Triclinic MgCdZn4S2Se4 from first principles

This crystal was derived from MgZn2SSe2 (Cm; itself made from ZnSe by substitution) by replacing 50% of the Mg by Cd in an ordered pattern.

We optimised the atoms and lattice with plane-wave HSE06 in our DFT code. For comparison we relaxed it with r2SCAN (our DFT code) and the machine-learned potential SevenNet-l3i5.

Computing times, on virtual CPUs of a shared Intel Xeon server
Method | k-points | One run
HSE06 (our DFT code) | 3×3×3 | 2.5 min on 2 CPUs
r2SCAN (our DFT code) | 5×4×5 | 3.2 min on 2 CPUs
r2SCAN-L (VASP) | 5×4×5 | not given
GLLB-SC (GPAW) | 5×4×5 | not given
DD-r2SCANH (VASP) | 3×2×3 | not given
SevenNet-l3i5 | n/a | under 1 s on 1 CPU
One run is the wall time to compute the 12-atom cell from scratch, at fixed geometry with those k-points, plus any analysis of its bands, orbitals and charges, which differs between methods. One run of DD-r2SCANH (VASP) leaves out the run for its permittivity. Semilocal runs correct the energies, forces and stresses of HSE06 (our DFT code) for a coarse k-mesh, and a single run's time leaves them out.

The formation energy's elemental references include the S8 molecule. The HSE06 k-mesh is coarse, which can put its gap about 0.05 eV off.

Property | HSE06 | r2SCAN | SevenNet-l3i5
Band gap (eV) | 2.47 | 1.99 | n/a
Formation energy (eV/atom) | −0.961 | −0.966 | −0.808
Volume per atom (Å³) | 23.40 | 23.08 | 23.91
Bulk modulus (GPa) | 61 | 63 | 56
Harmonic-mean electron mass (m_e) | n/a | 0.157 | n/a
Harmonic-mean hole mass (m_e) | n/a | 0.38 | n/a

In HSE06 the gap is direct in this ordered cell. LDA in the program GPAW disagrees on the band gap, giving 1.16 eV. PBEsol in our DFT code disagrees on the band gap, giving 1.36 eV.

At 0 K, PBEsol in our DFT code finds no imaginary vibration at the zone centre.

The crystal is triclinic, P1 (No. 1), with a = 7.005 Å, b = 7.005 Å, c = 7.011 Å, α = 60.2°, β = 80.4°, γ = 70.1°. Its sites are Cd (0.004, 0.009, 0.990); Mg (0.506, 0.512, 0.987); S (0.132, 0.308, 0.649), (0.630, 0.800, 0.658); Zn (0.992, 0.662, 0.663), (0.494, 0.163, 0.660), (0.003, 0.331, 0.347), (0.505, 0.828, 0.350); Se (0.120, 0.607, 0.999), (0.606, 0.120, 0.999), (0.629, 0.456, 0.344), (0.130, 0.954, 0.354).